Tetragonal Tl2NaInF6 from first principles

Tl2NaInF6 was built from Rb2NaInF6 (I4/m) by replacing Rb by Tl.

How was it computed?
PBEsol: plane-wave DFT (our DFT code), gave the structure
HSE06: hybrid DFT (our DFT code), relaxed for itself
SevenNet-l3i5: machine-learned potential, relaxed for itself
r2SCAN: meta-GGA DFT (our DFT code), relaxed for itself

Computing times, on virtual CPUs of a shared AMD EPYC server
Method | k-points | One run
PBEsol (our DFT code) | 6×6×6 | 29 s on 1 CPU
r2SCAN (our DFT code) | 6×6×6 | 27 s on 1 CPU
TASK (GPAW) | 6×6×6 | not given
HSE06 (our DFT code) | 3×3×3 | 37 s on 1 CPU
revPBE0 (our DFT code) | 3×3×3 | 43 s on 1 CPU
SevenNet-l3i5 | n/a | under 1 s on 1 CPU
One run is the wall time to compute the 10-atom cell from scratch, at fixed geometry with those k-points, plus any analysis of its bands, orbitals and charges, which differs between methods. Semilocal runs correct the energies, forces and stresses of HSE06 (our DFT code) and revPBE0 (our DFT code) for a coarse k-mesh, and a single run's time leaves them out.

Spin-orbit coupling is left out of the properties listed below, though the crystal holds Tl. The HSE06 k-mesh is coarse, which can put its gap about 0.05 eV off.

What does the calculation predict?
Property | PBEsol | HSE06 | SevenNet-l3i5 | r2SCAN
Band gap (eV) | 3.95 | 5.52 | n/a | 4.69
Formation energy (eV/atom) | −2.282 | −2.401 | −2.381 | −2.549
Volume per atom (Å³) | 16.24 | 16.87 | 17.29 | 16.19
Bulk modulus (GPa) | n/a | n/a | n/a | 48
Harmonic-mean electron mass (m_e) | 0.549 | 0.538 | n/a | 0.542
Harmonic-mean hole mass (m_e) | 2.20 | 2.17 | n/a | n/a
Mean electronic permittivity | 3.03 | n/a | n/a | 2.85
Shear modulus (GPa) | n/a | n/a | n/a | 15
Debye temperature from elasticity (K) | n/a | n/a | n/a | 198

In PBEsol the gap is direct; the valence edge is mainly Tl s and F p.

What is known of its stability?
At 0 K, PBEsol finds a vibration that is very soft or unstable, though r2SCAN finds no imaginary vibration at the zone centre.

Where are the atoms?
The crystal is tetragonal (I4/m). Its primitive cell in POSCAR format:
Tl2NaInF6
1.0
-0.0545 6.1393 0
-6.1394 0.0374 0
3.097 -3.0884 4.3087
F Na Tl In
6 1 2 1
Direct
0.2614 0.2614 0
0.7386 0.7386 0
0.3 0.2224 0.5224
0.7 0.7776 0.4776
0.2224 0.7 0.9225
0.7776 0.3 0.0775
0 0 0
0.75 0.25 0.5
0.25 0.75 0.5
0.5 0.5 0